Relaxed structures: CrNbSe4

Biaxial strain was applied to a sheet of CrNbSe4 in its plane. Positive strain is tensile. Only the atoms relaxed in the strained cells.

A sheet of CrNbSe4, spin-polarized, relaxed in PBEsol (Quantum ESPRESSO):
6
Lattice="3.4169 0 0 0 5.7869 0 0 0 16.2774" pbc="T T F"
Se 1.708 1.502 6.483
Se 0 4.24 6.539
Nb 0 0.464 8.11
Cr 1.708 3.369 8.111
Se 0 2.487 9.676
Se 1.708 5.226 9.744

A sheet of CrNbSe4, spin-polarized, relaxed in PW91 (GPAW):
6
Lattice="3.5056 0 0 0 6.0366 0 0 0 16.2774" pbc="T T F"
Se 0 4.477 6.489
Se 1.753 1.582 6.586
Nb 0 0.351 8.11
Cr 1.753 3.582 8.118
Se 0 2.566 9.578
Se 1.753 5.477 9.782

A sheet of CrNbSe4, spin-polarized, relaxed in revPBE (SIESTA) (doubtful):
6
Lattice="3.6031 0 0 0 6.2133 0 0 0 16.2774" pbc="T T F"
Se 0 4.645 6.461
Se 1.802 1.61 6.608
Nb 0 0.333 8.105
Cr 1.802 3.678 8.126
Se 0 2.625 9.568
Se 1.802 5.671 9.795

A sheet of CrNbSe4, -1.2% biaxial strain in its plane, spin-polarized, relaxed in PBEsol (Quantum ESPRESSO):
6
Lattice="3.3761 0 0 0 5.718 0 0 0 16.2774" pbc="T T F"
Se 1.688 1.486 6.461
Se 0 4.187 6.526
Nb 0 0.467 8.11
Cr 1.688 3.322 8.111
Se 0 2.46 9.697
Se 1.688 5.161 9.758

A sheet of CrNbSe4, -1.2% biaxial strain in its plane, spin-polarized, relaxed in PW91 (GPAW) (doubtful: the cell's symmetry or starting geometry may have kept it from a lower structure):
6
Lattice="3.4641 0 0 0 5.9659 0 0 0 16.2774" pbc="T T F"
Se 1.732 1.546 6.482
Se 0 4.4 6.547
Nb 0 0.492 8.111
Cr 1.732 3.463 8.11
Se 0 2.535 9.681
Se 1.732 5.387 9.732

A sheet of CrNbSe4, -1.2% biaxial strain in its plane, spin-polarized, relaxed in revPBE (SIESTA) (doubtful):
6
Lattice="3.5593 0 0 0 6.1381 0 0 0 16.2774" pbc="T T F"
Se 1.78 1.544 6.412
Se 0 4.54 6.625
Nb 0 0.653 8.112
Cr 1.78 3.502 8.099
Se 1.78 5.54 9.646
Se 0 2.556 9.769

A sheet of CrNbSe4, +1.2% biaxial strain in its plane, spin-polarized, relaxed in PBEsol (Quantum ESPRESSO):
6
Lattice="3.4581 0 0 0 5.8569 0 0 0 16.2774" pbc="T T F"
Se 1.729 1.521 6.51
Se 0 4.294 6.547
Nb 0 0.452 8.11
Cr 1.729 3.423 8.112
Se 0 2.513 9.648
Se 1.729 5.294 9.735

A sheet of CrNbSe4, +1.2% biaxial strain in its plane, spin-polarized, relaxed in PW91 (GPAW):
6
Lattice="3.5482 0 0 0 6.1108 0 0 0 16.2774" pbc="T T F"
Se 0 4.541 6.494
Se 1.774 1.599 6.621
Nb 0 0.334 8.109
Cr 1.774 3.632 8.119
Se 0 2.597 9.547
Se 1.774 5.553 9.772

A sheet of CrNbSe4, +1.2% biaxial strain in its plane, spin-polarized, relaxed in revPBE (SIESTA):
6
Lattice="3.6458 0 0 0 6.2872 0 0 0 16.2774" pbc="T T F"
Se 0 4.707 6.466
Se 1.823 1.625 6.644
Nb 0 0.317 8.098
Cr 1.823 3.724 8.132
Se 0 2.658 9.541
Se 1.823 5.752 9.782

A sheet of CrNbSe4, +2.4% biaxial strain in its plane, spin-polarized, relaxed in PBEsol (Quantum ESPRESSO):
6
Lattice="3.4991 0 0 0 5.9263 0 0 0 16.2774" pbc="T T F"
Se 0 4.354 6.527
Se 1.75 1.546 6.57
Nb 0 0.384 8.108
Cr 1.75 3.511 8.118
Se 0 2.539 9.586
Se 1.75 5.371 9.754

A sheet of CrNbSe4, +2.4% biaxial strain in its plane, spin-polarized, relaxed in PW91 (GPAW):
6
Lattice="3.5903 0 0 0 6.1833 0 0 0 16.2774" pbc="T T F"
Se 0 4.602 6.497
Se 1.795 1.615 6.665
Nb 0 0.311 8.103
Cr 1.795 3.682 8.126
Se 0 2.628 9.513
Se 1.795 5.634 9.76

A sheet of CrNbSe4, +2.4% biaxial strain in its plane, spin-polarized, relaxed in revPBE (SIESTA):
6
Lattice="3.689 0 0 0 6.3618 0 0 0 16.2774" pbc="T T F"
Se 0 4.77 6.475
Se 1.845 1.64 6.675
Nb 0 0.308 8.092
Cr 1.845 3.767 8.138
Se 0 2.689 9.518
Se 1.845 5.83 9.766
